Relaxed structures: BaLaSi2

Films of BaLaSi2 with (100) faces were cut to different thicknesses. Each has the bulk's composition, and bare surfaces. The in-plane lattice was held at the bulk's, and all atoms relaxed.

The (100) surface of BaLaSi2 (Cmcm), 4.6 Å film, relaxed in r2SCAN:
16
Lattice="14.8457 0 0 0 6.7536 0 0 0 15.2813" pbc="T T F"
La 8.04 1.688 5.579
La 6.805 5.065 5.58
Ba 3.527 1.688 6.278
Ba 11.319 5.065 6.278
Si 13.72 0.471 7.625
Si 13.72 2.906 7.625
Si 1.126 3.848 7.625
Si 1.126 6.283 7.625
Si 6.297 0.471 7.656
Si 6.297 2.906 7.656
Si 8.549 3.848 7.656
Si 8.549 6.283 7.656
Ba 10.949 1.688 9.003
Ba 3.896 5.065 9.004
La 0.618 1.688 9.702
La 14.229 5.065 9.702

The (100) surface of BaLaSi2 (Cmcm), 4.6 Å film, relaxed in PBEsol:
16
Lattice="14.5963 0 0 0 6.6952 0 0 0 15.2813" pbc="T T F"
La 7.938 1.674 5.681
La 6.657 5.021 5.682
Ba 3.515 1.674 6.31
Ba 11.083 5.021 6.31
Si 13.471 0.458 7.566
Si 13.471 2.89 7.566
Si 1.124 3.805 7.564
Si 1.124 6.237 7.564
Si 6.174 0.458 7.717
Si 6.174 2.89 7.717
Si 8.423 3.805 7.716
Si 8.423 6.238 7.716
Ba 10.812 1.674 8.971
Ba 3.783 5.021 8.972
La 0.641 1.674 9.6
La 13.957 5.021 9.6

The (100) surface of BaLaSi2 (Cmcm), 6.8 Å film, relaxed in r2SCAN:
24
Lattice="14.8457 0 0 0 6.7536 0 0 0 17.5606" pbc="T T F"
Ba 3.772 1.688 6.093
Ba 11.073 5.065 6.093
Si 13.781 0.508 6.58
Si 13.781 2.869 6.58
Si 1.065 3.885 6.58
Si 1.065 6.246 6.58
La 8.031 1.688 6.703
La 6.815 5.065 6.703
Si 6.148 0.451 8.78
La 0.875 1.688 8.78
Ba 11.572 1.688 8.78
Si 6.148 2.925 8.78
Si 8.698 3.828 8.78
Ba 3.273 5.065 8.78
La 13.97 5.065 8.78
Si 8.698 6.302 8.78
La 8.031 1.688 10.857
La 6.815 5.065 10.857
Si 13.781 0.508 10.981
Si 13.781 2.869 10.981
Si 1.065 3.885 10.981
Si 1.065 6.246 10.981
Ba 3.772 1.688 11.467
Ba 11.073 5.065 11.467

The (100) surface of BaLaSi2 (Cmcm), 6.8 Å film, relaxed in PBEsol:
24
Lattice="14.5963 0 0 0 6.6952 0 0 0 17.5606" pbc="T T F"
Ba 3.821 1.674 6.263
Ba 10.775 5.021 6.263
Si 13.527 0.496 6.644
Si 13.527 2.851 6.644
Si 1.069 3.844 6.644
Si 1.069 6.199 6.644
La 7.931 1.674 6.714
La 6.665 5.021 6.714
Si 6.068 0.433 8.78
La 0.912 1.674 8.78
Ba 11.362 1.674 8.78
Si 6.068 2.915 8.78
Si 8.528 3.78 8.78
Ba 3.234 5.021 8.78
La 13.684 5.021 8.78
Si 8.528 6.263 8.78
La 7.931 1.674 10.847
La 6.665 5.021 10.847
Si 13.528 0.496 10.917
Si 13.528 2.851 10.917
Si 1.069 3.844 10.917
Si 1.069 6.199 10.917
Ba 3.821 1.674 11.297
Ba 10.775 5.021 11.297

The (100) surface of BaLaSi2 (Cmcm), 9.1 Å film, relaxed in r2SCAN:
32
Lattice="14.8457 0 0 0 6.7536 0 0 0 19.8398" pbc="T T F"
Ba 3.641 1.688 6.132
Ba 11.205 5.065 6.132
La 8.021 1.688 6.361
La 6.825 5.065 6.361
Si 13.786 0.498 6.83
Si 13.786 2.879 6.83
Si 1.06 3.875 6.83
Si 1.06 6.256 6.83
Si 6.209 0.467 8.447
Si 6.209 2.91 8.447
Si 8.637 3.844 8.447
Si 8.637 6.287 8.447
Ba 11.534 1.688 8.827
Ba 3.311 5.065 8.827
La 0.768 1.688 9.136
La 14.078 5.065 9.136
La 8.191 1.688 10.704
La 6.655 5.065 10.704
Ba 4.111 1.688 11.013
Ba 10.734 5.065 11.013
Si 13.632 0.467 11.392
Si 13.632 2.91 11.392
Si 1.214 3.844 11.392
Si 1.214 6.287 11.392
Si 6.363 0.498 13.01
Si 6.363 2.879 13.01
Si 8.483 3.875 13.01
Si 8.483 6.256 13.01
La 0.598 1.688 13.479
La 14.248 5.065 13.479
Ba 11.064 1.688 13.708
Ba 3.782 5.065 13.708

The (100) surface of BaLaSi2 (Cmcm), 9.1 Å film, relaxed in PBEsol:
32
Lattice="14.5963 0 0 0 6.6952 0 0 0 19.8398" pbc="T T F"
Ba 3.665 1.674 6.265
Ba 10.931 5.021 6.265
La 7.92 1.674 6.429
La 6.676 5.021 6.429
Si 13.529 0.484 6.881
Si 13.529 2.864 6.881
Si 1.068 3.832 6.881
Si 1.068 6.211 6.881
Si 6.116 0.453 8.502
Si 6.116 2.895 8.502
Si 8.48 3.8 8.502
Si 8.48 6.243 8.502
Ba 11.329 1.674 8.864
Ba 3.267 5.021 8.864
La 0.789 1.674 9.129
La 13.807 5.021 9.129
La 8.087 1.674 10.711
La 6.509 5.021 10.711
Ba 4.031 1.674 10.976
Ba 10.565 5.021 10.976
Si 13.414 0.453 11.338
Si 13.414 2.895 11.338
Si 1.182 3.8 11.338
Si 1.182 6.243 11.338
Si 6.231 0.484 12.958
Si 6.231 2.864 12.958
Si 8.366 3.832 12.958
Si 8.366 6.211 12.958
La 0.622 1.674 13.411
La 13.974 5.021 13.411
Ba 10.964 1.674 13.575
Ba 3.633 5.021 13.575

The (100) surface of BaLaSi2 (Cmcm), 11.4 Å film, relaxed in r2SCAN:
40
Lattice="14.8457 0 0 0 6.7536 0 0 0 22.1191" pbc="T T F"
Ba 3.729 1.688 6.041
Ba 11.116 5.065 6.041
Si 13.778 0.501 6.584
La 8.017 1.688 6.631
Si 13.778 2.876 6.584
Si 1.068 3.878 6.584
La 6.829 5.065 6.631
Si 1.068 6.252 6.584
Si 6.196 0.462 8.688
Ba 11.531 1.688 8.684
Si 6.196 2.915 8.688
Si 8.65 3.839 8.688
Ba 3.315 5.065 8.684
Si 8.65 6.292 8.688
La 0.799 1.688 8.822
La 14.047 5.065 8.822
Si 13.712 0.476 11.06
Ba 4.088 1.688 11.06
La 8.137 1.688 11.06
Si 13.712 2.9 11.06
Si 1.134 3.853 11.06
La 6.708 5.065 11.06
Ba 10.758 5.065 11.06
Si 1.134 6.277 11.06
La 0.799 1.688 13.297
La 14.047 5.065 13.297
Si 6.196 0.462 13.431
Ba 11.531 1.688 13.435
Si 6.196 2.915 13.431
Si 8.65 3.839 13.431
Ba 3.315 5.065 13.435
Si 8.65 6.292 13.431
Si 13.778 0.501 15.535
La 8.017 1.688 15.488
Si 13.778 2.876 15.535
Si 1.068 3.878 15.535
La 6.829 5.065 15.488
Si 1.068 6.252 15.535
Ba 3.729 1.688 16.078
Ba 11.116 5.065 16.078

The (100) surface of BaLaSi2 (Cmcm), 11.4 Å film, relaxed in PBEsol:
40
Lattice="14.5963 0 0 0 6.6952 0 0 0 22.1191" pbc="T T F"
Ba 3.768 1.674 6.247
Ba 10.828 5.021 6.247
Si 13.522 0.487 6.684
La 7.92 1.674 6.696
Si 13.522 2.861 6.684
Si 1.074 3.835 6.684
La 6.676 5.021 6.696
Si 1.074 6.208 6.684
Si 6.103 0.445 8.745
Ba 11.34 1.674 8.748
Si 6.103 2.902 8.745
Si 8.493 3.793 8.745
Ba 3.256 5.021 8.747
Si 8.493 6.25 8.745
La 0.82 1.674 8.868
La 13.776 5.021 8.868
Si 13.475 0.467 11.06
Ba 4.011 1.674 11.06
La 8.016 1.674 11.059
Si 13.475 2.881 11.06
Si 1.122 3.814 11.06
La 6.581 5.021 11.06
Ba 10.586 5.021 11.06
Si 1.122 6.228 11.06
La 0.82 1.674 13.251
La 13.776 5.021 13.251
Si 6.103 0.445 13.374
Ba 11.34 1.674 13.372
Si 6.103 2.902 13.374
Si 8.493 3.793 13.374
Ba 3.256 5.021 13.371
Si 8.493 6.25 13.374
Si 13.522 0.487 15.435
La 7.92 1.674 15.423
Si 13.522 2.861 15.435
Si 1.074 3.835 15.435
La 6.676 5.021 15.423
Si 1.074 6.208 15.435
Ba 3.768 1.674 15.872
Ba 10.828 5.021 15.872
